Computed properties of Zr5Sc3Pb8 (Cm)

Zr5Sc3Pb8 was derived from ScSi (Pnma) by replacing Si by Pb, then replacing 62.5% of the Sc by Zr in an ordered pattern.

How was it computed?
We optimised the atoms and lattice with plane-wave r2SCAN in our DFT code, keeping the symmetry. We then ran the hybrid HSE06 (our DFT code) on the result. For comparison we relaxed it with PBEsol (our DFT code).

Computing times, on virtual CPUs of a shared AMD EPYC server
Method | k-points | One run
r2SCAN (our DFT code) | 5×5×4 | 1.9 min on 2 CPUs
r2SCAN (VASP) | 5×5×4 | not given
PBEsol (our DFT code) | 5×5×4 | 2.4 min on 1 CPU
MS-B86bl (VASP) | 5×5×4 | not given
SCAN (VASP) | 5×5×4 | not given
HSE06 (our DFT code) | 5×5×4 | 92 s on 12 CPUs
One run is the wall time to compute the 16-atom cell from scratch, at fixed geometry with those k-points, plus any analysis of its bands, orbitals and charges, which differs between methods.

HSE06 tends to make a metal's bands too wide and its moments too large, so a GGA is often nearer to measurement. The density of states is a broadened average over interpolated bands, and can be 20% or more from the value at the Fermi level itself.

What does the calculation predict?
Formation energy (eV/atom): r2SCAN gives −0.296, PBEsol gives −0.238
Volume per atom (Å³): r2SCAN gives 24.80, PBEsol gives 24.07
Density of states within 0.4 eV of E_F (states/eV per atom): r2SCAN gives 0.48, HSE06 gives 0.39, PBEsol gives 0.52

It has no band gap in r2SCAN, and the states at the Fermi level are mainly Zr d and Sc d. It has none in HSE06 either.

What is known of its stability?
At 0 K, the machine-learned potential PET-OMAD-S finds no imaginary vibration at the zone centre. Its r2SCAN energy of mixing from ScPb and ZrPb in the Pnma structure is −6 meV/atom.

Where are the atoms?
data_Zr5Sc3Pb8
_symmetry_space_group_name_H-M 'Cm'
_symmetry_Int_Tables_number 8
_cell_length_a 11.751
_cell_length_b 8.756
_cell_length_c 7.712
_cell_angle_alpha 90
_cell_angle_beta 90.25
_cell_angle_gamma 90
loop_
_atom_site_label
_atom_site_fract_x
_atom_site_fract_y
_atom_site_fract_z
Pb1 0.4754 0 0.9513
Pb2 0.9725 0 0.948
Pb3 0.2885 0.2492 0.0502
Pb4 0.2128 0.2516 0.5471
Pb5 0.5243 0 0.4474
Pb6 0.0254 0 0.4527
Zr1 0.2058 0 0.8106
Sc1 0.7054 0 0.8117
Zr2 0.0529 0.2479 0.1893
Zr3 0.4482 0.2472 0.6903
Sc2 0.2919 0 0.3129
Sc3 0.7945 0 0.3116